Relaxed structures: WMo2S3Se3

Sheets with different numbers of layers were taken from layered WMo2S3Se3, stacked as in the bulk. Each sheet stands free in vacuum, and its atoms and in-plane lattice relaxed.

A sheet of WMo2S3Se3 (Cm), 1 layer, relaxed in PBE+D3(BJ) (GPAW):
9
Lattice="8.505 -0.0001 0 -0.608 3.1581 0 0 0 16.4214" pbc="T T F"
Se 7.276 1.401 6.486
S 1.851 0.356 6.625
S 4.235 2.453 6.671
Mo 0.032 0.006 8.172
Mo 5.446 1.049 8.205
W 2.418 2.103 8.194
S 1.824 0.351 9.74
Se 7.312 1.408 9.871
Se 4.231 2.452 9.925

A sheet of WMo2S3Se3 (Cm), 2 layers, relaxed in PBE+D3(BJ) (GPAW):
18
Lattice="8.5048 -0.0001 0 -0.608 3.158 0 0 0 22.6422" pbc="T T F"
Se 7.272 1.4 6.467
S 1.852 0.356 6.606
S 4.233 2.453 6.656
Mo 0.034 0.006 8.15
Mo 5.444 1.048 8.191
W 2.414 2.102 8.177
S 1.821 0.351 9.726
Se 7.319 1.409 9.842
Se 4.222 2.45 9.904
Se 6.097 2.811 12.739
S 3.66 0.705 12.909
S 0.668 1.766 12.859
W 1.843 0.355 14.428
Mo 7.358 1.417 14.416
Mo 4.262 2.458 14.445
S 0.645 1.762 15.978
Se 6.129 2.818 16.112
Se 3.654 0.704 16.162
